LaGaO2S (P4mm)

This crystal was modelled from BiGaO2S (P4mm) by replacing Bi by La.

We optimised the atoms and lattice with plane-wave HSE06+D3 in VASP, keeping the symmetry. For comparison we relaxed it with r2SCAN+D3(BJ) (our DFT code) and the machine-learned potential SevenNet-l3i5+D3(BJ).

Computing times, on virtual CPUs of a shared AMD EPYC server
Method | k-points | One run
HSE06+D3 (VASP) | 4×4×3 | not given
r2SCAN+D3(BJ) (our DFT code) | 6×6×4 | 29 s on 1 CPU
MGGAC (VASP) | 6×6×4 | not given
r2SCAN+rVV10 (VASP) | 6×6×4 | not given
DD-r2SCANH (VASP) | 4×4×2 | not given
SevenNet-l3i5+D3(BJ) | n/a | under 1 s on 1 CPU
One run is the wall time to compute the 5-atom cell from scratch, at fixed geometry with those k-points, plus any analysis of its bands, orbitals and charges, which differs between methods. One run of DD-r2SCANH (VASP) leaves out the run for its permittivity. Semilocal runs correct the energies, forces and stresses of HSE06+D3 (VASP) for a coarse k-mesh, and a single run's time leaves them out.

The formation energy's elemental references include the S8 molecule. HSE06+D3 (VASP): In tests on layered crystals, this functional mostly had a layer's own lattice within 1%, but put the layers 2 to 3% too far apart. The HSE06+D3 k-mesh is coarse, which can put its gap about 0.05 eV off.

Property | HSE06+D3 | r2SCAN+D3(BJ) | SevenNet-l3i5+D3(BJ)
Band gap (eV) | 2.63 | 1.90 | n/a
Formation energy (eV/atom) | n/a | −2.550 | −2.361
Volume per atom (Å³) | 16.63 | 16.66 | 16.70
Bulk modulus (GPa) | n/a | n/a | 93
Harmonic-mean electron mass (m_e) | n/a | 0.245 | n/a

In HSE06+D3 the gap is direct; the valence edge is mainly S p and O p; the conduction edge is mainly Ga s. Local-orbital LDA in the program PySCF disagrees on the band gap, giving 1.03 eV. rVV10 in our DFT code disagrees on the band gap, giving 1.06 eV.

At 0 K, rVV10 in our DFT code finds no imaginary vibration at the zone centre, though SevenNet-l3i5+D3(BJ) finds it unstable, with imaginary vibration in a supercell of 40 atoms (down to 133i cm⁻¹).

The crystal is tetragonal (P4mm). Its primitive cell in POSCAR format:
LaGaO2S
1.0
3.8401 0 0
0 3.8401 0
0 0 5.638
O S Ga La
2 1 1 1
Direct
0.5 0 0.2563
0 0.5 0.2563
0.5 0.5 0.7655
0.5 0.5 0.367
0 0 0.0034